Relaxed structures: In4PAs2Sb

One point defect at a time was put into In4PAs2Sb: P-on-In antisite (next to 2 As, 2 P and 2 Sb); Sb vacancy; P interstitial. The perfect cell has 32 atoms. Its lattice was held, and the atoms relaxed.

In4PAs2Sb (Cmmm), relaxed in PBEsol:
{"group": "Cmmm", "cell": {"a": 8.189, "b": 11.423, "c": 3.969}, "sites": [["As", "4f", 0.25, 0.25, 0.5], ["In", "4h", 0.2273, 0, 0.5], ["In", "4i", 0, 0.2394, 0], ["P", "2a", 0, 0, 0], ["Sb", "2b", 0, 0.5, 0]]}

A neutral P-on-In antisite (next to 2 As, 2 P and 2 Sb) in In4PAs2Sb (Cmmm), 32-atom cell, relaxed in PBEsol:
32
Lattice="-8.1885 0 0 4.0943 -5.7115 7.9375 -4.0943 5.7115 7.9375" pbc="T T T"
Sb -4.327 0.043 0.163
In -1.823 -0.026 1.977
P -6.159 0.248 1.977
Sb -4.327 0.043 3.791
In 0.025 -2.732 3.93
P -0.081 -0.014 3.985
In -8.191 2.69 3.969
As -2.074 -2.867 5.913
As 2.028 -2.889 5.936
In -1.818 -0.012 5.938
In -6.326 -0.022 5.966
As -6.169 2.844 5.978
As -2.067 2.823 5.955
In -4.097 -3.022 7.922
In 0.023 -2.715 7.924
Sb -3.991 -0.054 7.904
In -8.176 2.756 7.931
P 0.023 -0.033 7.952
In -4.069 2.979 7.961
As -2.123 -3.069 9.914
As 2.03 -2.855 9.914
In -6.278 -0.009 9.914
In -1.851 0.218 9.914
As -6.109 2.817 9.914
As -10.178 2.948 9.914
In 0.023 -2.715 11.905
Sb -3.991 -0.054 11.925
P 0.023 -0.033 11.877
In -8.176 2.756 11.897
In -6.326 -0.022 13.863
In -1.818 -0.012 13.891
P -0.081 -0.014 15.844

A neutral Sb vacancy in In4PAs2Sb (Cmmm), 32-atom cell, relaxed in PBEsol:
{"group": "Immm", "cell": {"a": 8.189, "b": 11.423, "c": 15.875}, "sites": [["As", "16o", 0.2446, 0.2583, 0.378], ["In", "4g", 0, 0.2398, 0], ["In", "4h", 0, 0.2384, 0.5], ["In", "8l", 0, 0.2394, 0.2495], ["In", "8m", 0.225, 0, 0.127], ["In", "8m", 0.2283, 0, 0.3757], ["P", "2a", 0, 0, 0], ["P", "2c", 0, 0, 0.5], ["P", "4i", 0, 0, 0.2525], ["Sb", "2d", 0, 0.5, 0], ["Sb", "4j", 0, 0.5, 0.2478]]}

A neutral P interstitial in In4PAs2Sb (Cmmm), 32-atom cell, relaxed in PBEsol:
{"group": "Imm2", "cell": {"a": 8.189, "b": 15.875, "c": 11.423}, "sites": [["As", "4c", 0.2399, 0, 0.7507], ["As", "4c", 0.2433, 0, 0.2593], ["As", "8e", 0.2379, 0.2567, 0.7441], ["In", "4c", 0.2126, 0, 0.0182], ["In", "4c", 0.2245, 0.5, 0.0062], ["In", "4d", 0, 0.1265, 0.2499], ["In", "4d", 0, 0.13, 0.7703], ["In", "4d", 0, 0.348, 0.222], ["In", "4d", 0, 0.3844, 0.7565], ["In", "8e", 0.2304, 0.2515, 0.9916], ["P", "2b", 0, 0.5, 0.3468], ["P", "4d", 0, 0.13, 0.0068], ["P", "4d", 0, 0.3761, 0.9937], ["Sb", "4d", 0, 0.1225, 0.5118], ["Sb", "4d", 0, 0.3732, 0.4949]]}
